Relaxed structures: HGaO2

The crystal structure of HGaO2 was changed from Pmn21 to Pnnm or P213. The composition was held, and the atoms and the lattice relaxed within each structure's symmetry.

HGaO2 (Pmn21), relaxed in LDA (CP2K):
{"group": "Pmn2_1", "cell": {"a": 2.954, "b": 4.254, "c": 4.866}, "sites": [["Ga", "2a", 0, 0.7384, 0.9968], ["H", "2a", 0, 0.7742, 0.4886], ["O", "2a", 0, 0.5152, 0.6407], ["O", "2a", 0, 0.9874, 0.3559]]}

HGaO2 (Pnnm), unstable to distortion according to a learned potential, relaxed in r2SCAN (VASP):
{"group": "Pnnm", "cell": {"a": 4.264, "b": 4.878, "c": 2.965}, "sites": [["Ga", "2a", 0, 0, 0], ["H", "2c", 0, 0.5, 0], ["O", "4g", 0.2329, 0.3595, 0]]}

HGaO2 (Pnnm), unstable to distortion according to a learned potential, relaxed in PBEsol (ABINIT):
{"group": "Pnnm", "cell": {"a": 4.261, "b": 4.883, "c": 2.966}, "sites": [["Ga", "2a", 0, 0, 0], ["H", "2c", 0, 0.5, 0], ["O", "4g", 0.2335, 0.3597, 0]]}

HGaO2 (Pnnm), unstable to distortion according to a learned potential, relaxed in LDA (CP2K):
{"group": "Pnnm", "cell": {"a": 4.241, "b": 4.861, "c": 2.954}, "sites": [["Ga", "2a", 0, 0, 0], ["H", "2c", 0, 0.5, 0], ["O", "4g", 0.2342, 0.3587, 0]]}

HGaO2 (P213), relaxed in r2SCAN (VASP):
{"group": "P2_13", "cell": {"a": 4.934}, "sites": [["Ga", "4a", 0.0096, 0.0096, 0.0096], ["H", "4a", 0.0191, 0.5191, 0.9809], ["O", "4a", 0.1417, 0.8583, 0.3583], ["O", "4a", 0.1427, 0.6427, 0.8573]]}

HGaO2 (P213), relaxed in PBEsol (ABINIT):
{"group": "P2_13", "cell": {"a": 4.925}, "sites": [["Ga", "4a", 0.0063, 0.0063, 0.0063], ["H", "4a", 0.0121, 0.5121, 0.9879], ["O", "4a", 0.1404, 0.8596, 0.3596], ["O", "4a", 0.1414, 0.6414, 0.8586]]}
